Relaxed structures: Pb2ZnSeTe2

In Pb2ZnSeTe2 at 3 GPa, every Zn atom was replaced by Mg or Cd. Each began in the structure of Pb2ZnSeTe2, and the atoms and the lattice relaxed at 3 GPa within its symmetry.

Pb2ZnSeTe2 (P3m1), at 3 GPa, relaxed in LDA (VASP):
{"group": "P3m1", "cell": {"a": 4.16, "c": 10.372}, "sites": [["Pb", "1b", "1/3", "2/3", 0.4707], ["Pb", "1c", "2/3", "1/3", 0.8468], ["Se", "1c", "2/3", "1/3", 0.3031], ["Te", "1a", 0, 0, 0.6608], ["Te", "1b", "1/3", "2/3", 0.0424], ["Zn", "1a", 0, 0, 0.1762]]}

Pb2ZnSeTe2 (P3m1), at 3 GPa, relaxed in PBEsol+D3 (GPAW):
{"group": "P3m1", "cell": {"a": 4.168, "c": 10.292}, "sites": [["Pb", "1b", "1/3", "2/3", 0.4706], ["Pb", "1c", "2/3", "1/3", 0.8479], ["Se", "1c", "2/3", "1/3", 0.3036], ["Te", "1a", 0, 0, 0.6613], ["Te", "1b", "1/3", "2/3", 0.0415], ["Zn", "1a", 0, 0, 0.1749]]}

Pb2ZnSeTe2 (P3m1), at 3 GPa, relaxed in r2SCAN+D3(BJ) (VASP):
{"group": "P3m1", "cell": {"a": 4.221, "c": 10.542}, "sites": [["Pb", "1b", "1/3", "2/3", 0.4693], ["Pb", "1c", "2/3", "1/3", 0.844], ["Se", "1c", "2/3", "1/3", 0.3096], ["Te", "1a", 0, 0, 0.6637], ["Te", "1b", "1/3", "2/3", 0.0442], ["Zn", "1a", 0, 0, 0.1692]]}

Pb2ZnSeTe2 (P3m1), at 3 GPa, relaxed in PBE (CP2K):
{"group": "P3m1", "cell": {"a": 4.301, "c": 10.678}, "sites": [["Pb", "1b", "1/3", "2/3", 0.4682], ["Pb", "1c", "2/3", "1/3", 0.8418], ["Se", "1c", "2/3", "1/3", 0.3119], ["Te", "1a", 0, 0, 0.6658], ["Te", "1b", "1/3", "2/3", 0.0469], ["Zn", "1a", 0, 0, 0.1655]]}

Pb2MgSeTe2 (P3m1), at 3 GPa, relaxed in LDA (VASP):
{"group": "P3m1", "cell": {"a": 4.221, "c": 10.481}, "sites": [["Mg", "1a", 0, 0, 0.1843], ["Pb", "1b", "1/3", "2/3", 0.4774], ["Pb", "1c", "2/3", "1/3", 0.8446], ["Se", "1c", "2/3", "1/3", 0.3056], ["Te", "1a", 0, 0, 0.6585], ["Te", "1b", "1/3", "2/3", 0.0296]]}

Pb2MgSeTe2 (P3m1), at 3 GPa, relaxed in PBEsol+D3 (GPAW):
{"group": "P3m1", "cell": {"a": 4.226, "c": 10.423}, "sites": [["Mg", "1a", 0, 0, 0.1829], ["Pb", "1b", "1/3", "2/3", 0.4773], ["Pb", "1c", "2/3", "1/3", 0.8453], ["Se", "1c", "2/3", "1/3", 0.3065], ["Te", "1a", 0, 0, 0.659], ["Te", "1b", "1/3", "2/3", 0.0291]]}

Pb2MgSeTe2 (P3m1), at 3 GPa, relaxed in r2SCAN+D3(BJ) (VASP):
{"group": "P3m1", "cell": {"a": 4.256, "c": 10.654}, "sites": [["Mg", "1a", 0, 0, 0.1837], ["Pb", "1b", "1/3", "2/3", 0.4775], ["Pb", "1c", "2/3", "1/3", 0.8452], ["Se", "1c", "2/3", "1/3", 0.3055], ["Te", "1a", 0, 0, 0.6584], ["Te", "1b", "1/3", "2/3", 0.0297]]}

Pb2CdSeTe2 (P3m1), at 3 GPa, relaxed in LDA (VASP):
{"group": "P3m1", "cell": {"a": 4.271, "c": 10.393}, "sites": [["Cd", "1a", 0, 0, 0.181], ["Pb", "1b", "1/3", "2/3", 0.4773], ["Pb", "1c", "2/3", "1/3", 0.8418], ["Se", "1c", "2/3", "1/3", 0.3136], ["Te", "1a", 0, 0, 0.6593], ["Te", "1b", "1/3", "2/3", 0.0271]]}

Pb2CdSeTe2 (P3m1), at 3 GPa, relaxed in PBEsol+D3 (GPAW):
{"group": "P3m1", "cell": {"a": 4.276, "c": 10.323}, "sites": [["Cd", "1a", 0, 0, 0.1793], ["Pb", "1b", "1/3", "2/3", 0.4773], ["Pb", "1c", "2/3", "1/3", 0.8428], ["Se", "1c", "2/3", "1/3", 0.3142], ["Te", "1a", 0, 0, 0.6599], ["Te", "1b", "1/3", "2/3", 0.0265]]}

Pb2CdSeTe2 (P3m1), at 3 GPa, relaxed in r2SCAN+D3(BJ) (VASP):
{"group": "P3m1", "cell": {"a": 4.324, "c": 10.559}, "sites": [["Cd", "1a", 0, 0, 0.1806], ["Pb", "1b", "1/3", "2/3", 0.4778], ["Pb", "1c", "2/3", "1/3", 0.8416], ["Se", "1c", "2/3", "1/3", 0.3151], ["Te", "1a", 0, 0, 0.6594], ["Te", "1b", "1/3", "2/3", 0.0254]]}

Pb2CdSeTe2 (P3m1), at 3 GPa, relaxed in PBE (CP2K):
{"group": "P3m1", "cell": {"a": 4.392, "c": 10.688}, "sites": [["Cd", "1a", 0, 0, 0.1799], ["Pb", "1b", "1/3", "2/3", 0.4782], ["Pb", "1c", "2/3", "1/3", 0.8413], ["Se", "1c", "2/3", "1/3", 0.3143], ["Te", "1a", 0, 0, 0.6599], ["Te", "1b", "1/3", "2/3", 0.0264]]}
